Relaxed structures: La3Ag3In

In La3Ag3In, one Ag atom in 12 (next to 1 Ag, 1 In and 7 La) was replaced by Au or Pb. All runs used one cell of 28 atoms, in which the atoms and the lattice relaxed.

La3Ag3In (P-1), relaxed in PBEsol:
{"group": "P-1", "cell": {"a": 4.567, "b": 6.07, "c": 14.775, "alpha": 83.79, "beta": 81.18, "gamma": 67.95}, "sites": [["Ag", "2i", 0.3711, 0.7166, 0.541], ["Ag", "2i", 0.3905, 0.1437, 0.0756], ["Ag", "2i", 0.4699, 0.829, 0.2305], ["In", "2i", 0.2582, 0.0902, 0.3932], ["La", "2i", 0.0315, 0.3235, 0.6148], ["La", "2i", 0.1047, 0.7105, 0.0791], ["La", "2i", 0.2441, 0.7413, 0.7719]]}

La3Ag3In (P-1), relaxed in HSE06:
{"group": "P-1", "cell": {"a": 4.629, "b": 6.063, "c": 15.555, "alpha": 89.53, "beta": 81.56, "gamma": 68.29}, "sites": [["Ag", "2i", 0.0943, 0.2726, 0.5386], ["Ag", "2i", 0.3067, 0.1608, 0.2308], ["Ag", "2i", 0.4655, 0.1411, 0.9241], ["In", "2i", 0.3579, 0.9002, 0.3877], ["La", "2i", 0.02, 0.734, 0.2317], ["La", "2i", 0.1808, 0.7152, 0.9206], ["La", "2i", 0.3491, 0.6841, 0.609]]}

Au substituting for Ag (next to 1 Ag, 1 In and 7 La) in La3Ag3In (P-1), 1 in 12, relaxed in r2SCAN:
28
Lattice="5.6591 2.3153 -0.0338 -5.6386 6.895 0.0253 0.8074 -2.3142 15.0778" pbc="T T T"
Ag 0.86 2.307 1.133
Ag 0.88 6.916 1.11
La 4.097 2.304 1.173
La -1.556 4.61 1.187
La 1.686 4.612 3.45
Ag -0.75 2.302 3.467
La -3.969 6.899 3.485
Ag -0.74 6.905 3.455
In 0.882 2.31 5.863
La 4.185 2.312 5.854
La -1.474 4.603 5.86
In 0.891 6.9 5.852
Ag 1.944 -0.003 6.944
Ag 1.95 4.606 6.971
Ag -1.112 2.303 8.14
Ag -1.086 6.883 8.117
In -0.06 -0.014 9.211
La 2.309 2.256 9.238
In -0.022 4.592 9.229
La -3.334 4.619 9.27
Au 1.625 -0.009 11.614
La 4.759 0.029 11.576
La -0.824 2.247 11.615
Ag 1.596 4.596 11.61
La 2.328 2.241 13.831
La -3.304 4.643 13.843
Ag -0.056 4.603 13.917
Ag -0.112 -0.029 13.952

Au substituting for Ag (next to 1 Ag, 1 In and 7 La) in La3Ag3In (P-1), 1 in 12, relaxed in PBEsol:
28
Lattice="5.6297 2.2723 -0.0391 -5.6347 6.8292 0.0335 0.7916 -2.2848 14.5743" pbc="T T T"
Ag 0.854 2.271 1.105
La 4.053 2.262 1.128
La -1.588 4.555 1.147
Ag 0.852 6.83 1.078
La 1.625 4.549 3.31
Ag -0.791 2.273 3.361
La -4.007 6.819 3.354
Ag -0.79 6.821 3.351
La 4.106 2.263 5.594
La -1.533 4.547 5.612
In 0.81 2.276 5.736
In 0.813 6.816 5.725
Ag 1.962 -0.005 6.685
Ag 1.959 4.546 6.701
Ag -1.161 2.28 7.898
Ag -1.148 6.81 7.876
In -0.018 -0.004 8.835
In 0.002 4.544 8.852
La 2.331 2.24 8.985
La -3.303 4.583 9.015
Au 1.63 -0.006 11.223
La 4.763 0.026 11.204
Ag 1.59 4.545 11.217
La -0.813 2.236 11.25
La 2.322 2.226 13.384
La -3.297 4.594 13.403
Ag -0.094 4.555 13.449
Ag -0.116 -0.019 13.484

Au substituting for Ag (next to 1 Ag, 1 In and 7 La) in La3Ag3In (P-1), 1 in 12, relaxed in HSE06:
28
Lattice="5.6533 2.3473 -0.0393 -5.5884 6.8818 0.0248 0.7846 -2.3245 15.333" pbc="T T T"
Ag 0.904 6.934 1.133
Ag 0.853 2.322 1.156
La 4.096 2.335 1.187
La -1.513 4.619 1.206
Ag -0.717 2.308 3.54
La 1.712 4.635 3.537
Ag -0.689 6.923 3.522
La -3.928 6.899 3.572
In 0.887 2.32 5.948
In 0.918 6.92 5.936
La 4.183 2.347 5.986
La -1.446 4.618 5.986
Ag 1.912 0 7.068
Ag 1.942 4.62 7.088
Ag -1.034 6.887 8.249
Ag -1.081 2.297 8.274
In -0.068 -0.027 9.386
La 2.303 2.251 9.364
La -3.311 4.589 9.399
In -0.004 4.59 9.39
La 4.715 0.033 11.739
Au 1.576 -0.01 11.795
La -0.816 2.235 11.78
Ag 1.587 4.599 11.786
La 2.327 2.237 14.052
La -3.289 4.627 14.065
Ag -0.025 4.601 14.142
Ag -0.103 -0.043 14.172

Pb substituting for Ag (next to 1 Ag, 1 In and 7 La) in La3Ag3In (P-1), 1 in 12, relaxed in r2SCAN:
28
Lattice="5.747 2.3488 -0.0773 -5.7121 6.9594 0.061 0.7139 -2.3484 14.9482" pbc="T T T"
Ag 0.866 2.347 1.114
La 4.109 2.401 1.099
Ag 0.84 6.994 1.147
La -1.646 4.6 1.208
Ag -0.793 2.312 3.448
La 1.67 4.651 3.411
Ag -0.795 6.996 3.433
La -4.036 6.985 3.467
In 0.883 2.323 5.802
La 4.256 2.348 5.763
La -1.466 4.652 5.816
In 0.91 6.989 5.766
Ag 1.975 -0.004 6.823
Ag 1.99 4.654 6.799
Ag -1.187 2.325 8.092
Ag -1.155 6.951 8.08
La 2.262 2.319 9.043
In -0.135 -0.023 9.11
La -3.439 4.616 9.088
In -0.083 4.64 9.147
Pb 1.669 -0.005 11.504
La 4.925 -0.021 11.53
La -1.013 2.29 11.523
Ag 1.52 4.6 11.509
Ag -0.228 0.001 13.837
La 2.241 2.379 13.782
Ag -0.209 4.588 13.846
La -3.449 4.529 13.859

Pb substituting for Ag (next to 1 Ag, 1 In and 7 La) in La3Ag3In (P-1), 1 in 12, relaxed in PBEsol:
28
Lattice="5.7243 2.3115 -0.0776 -5.7071 6.8921 0.0592 0.7097 -2.3278 14.4065" pbc="T T T"
Ag 0.854 2.311 1.078
La 4.052 2.337 1.054
Ag 0.849 6.908 1.125
La -1.647 4.57 1.174
Ag -0.845 2.282 3.322
La 1.617 4.587 3.257
La -4.102 6.915 3.317
Ag -0.862 6.916 3.315
La 4.153 2.305 5.481
La -1.544 4.589 5.537
In 0.81 6.907 5.632
In 0.798 2.289 5.662
Ag 1.986 4.599 6.523
Ag 1.983 -0.01 6.556
Ag -1.223 2.286 7.811
Ag -1.211 6.878 7.808
In -0.062 -0.027 8.697
In -0.042 4.586 8.716
La 2.316 2.315 8.763
La -3.377 4.55 8.811
Pb 1.705 -0.005 11.099
La -0.969 2.278 11.134
Ag 1.545 4.554 11.073
La -0.76 6.856 11.198
Ag -0.22 0.009 13.326
La 2.286 2.359 13.302
Ag -0.2 4.53 13.342
La -3.417 4.477 13.376

Pb substituting for Ag (next to 1 Ag, 1 In and 7 La) in La3Ag3In (P-1), 1 in 12, relaxed in HSE06:
28
Lattice="5.757 2.3622 -0.0801 -5.7043 6.9561 0.0662 0.7037 -2.3454 15.1449" pbc="T T T"
Ag 0.884 2.358 1.128
La 4.157 2.439 1.103
La -1.641 4.58 1.217
Ag 0.837 7.003 1.162
Ag -0.758 2.314 3.512
La 1.681 4.666 3.482
Ag -0.752 7.015 3.498
La -3.994 6.99 3.553
In 0.887 2.336 5.887
La 4.276 2.372 5.891
La -1.46 4.663 5.922
In 0.924 6.997 5.854
Ag 1.963 0 6.91
Ag 1.982 4.662 6.91
Ag -1.184 2.336 8.211
Ag -1.14 6.957 8.196
In -0.155 -0.021 9.241
La 2.246 2.296 9.158
La -3.454 4.627 9.21
In -0.08 4.647 9.273
Pb 1.634 -0.012 11.634
La 4.876 0.001 11.649
La -1.041 2.282 11.635
Ag 1.494 4.61 11.639
La 2.235 2.377 13.933
Ag -0.206 0.003 13.996
La -3.435 4.528 14.019
Ag -0.188 4.596 14.011
